Crystal record: Hf3W2Se9Te (P3m1)

This crystal was derived from Hf3V2Se9Te (P3m1; itself made from HfSe2 by substitution) by replacing V by W.

How was it computed?
The geometry is from r2SCAN+rVV10 (our DFT code, 500 eV cutoff) under symmetry constraints. Single-point runs followed with the hybrid HSE06 (our DFT code). Values from rVV10 (our DFT code) follow a separate relaxation.

Computing times, on virtual CPUs of a shared Intel Xeon server
Method | k-points | One run
r2SCAN+rVV10 (our DFT code) | 11×11×1 | 3.5 min on 2 CPUs
r2SCAN+rVV10 (VASP) | 11×11×1 | not given
rVV10 (our DFT code) | 11×11×1 | 4.9 min on 1 CPU
r2SCAN (our DFT code) | 11×11×1 | 3.9 min on 1 CPU
MS-B86bl (VASP) | 11×11×1 | not given
HSE06 (our DFT code) | 10×10×1 | 4.6 min on 12 CPUs
One run is the wall time to compute the 15-atom cell from scratch, at fixed geometry with those k-points, plus any analysis of its bands, orbitals and charges, which differs between methods.

A machine-learned potential finds that this structure, once disturbed, distorts and gains at least 71 meV per atom. HSE06 tends to make a metal's bands too wide and its moments too large, so a GGA is often nearer to measurement. The density of states is a broadened average over interpolated bands, and can be 20% or more from the value at the Fermi level itself.

What does the calculation predict?
Property | r2SCAN+rVV10 | HSE06 | rVV10
Formation energy (eV/atom) | −0.960 | n/a | −0.765
Volume per atom (Å³) | 23.74 | n/a | 24.42
Density of states within 0.4 eV of E_F (states/eV per atom) | 0.27 | 0.19 | 0.34

It has no band gap in r2SCAN+rVV10, and the states at the Fermi level are mainly W d and Hf d. It has none in HSE06 either.

Where are the atoms?
Trigonal, P3m1 (No. 156), with a = 3.628 Å, c = 31.236 Å
W 1a (0, 0, 0.3999), 1a (0, 0, 0.5889)
Se 1c (2/3, 1/3, 0.1525), 1b (1/3, 2/3, 0.0541), 1c (2/3, 1/3, 0.3515), 1b (1/3, 2/3, 0.2556), 1c (2/3, 1/3, 0.5415), 1b (1/3, 2/3, 0.4484), 1c (2/3, 1/3, 0.7494), 1c (2/3, 1/3, 0.9510), 1b (1/3, 2/3, 0.8527)
Te 1b (1/3, 2/3, 0.6464)
Hf 1a (0, 0, 0.0026), 1a (0, 0, 0.2039), 1a (0, 0, 0.8014)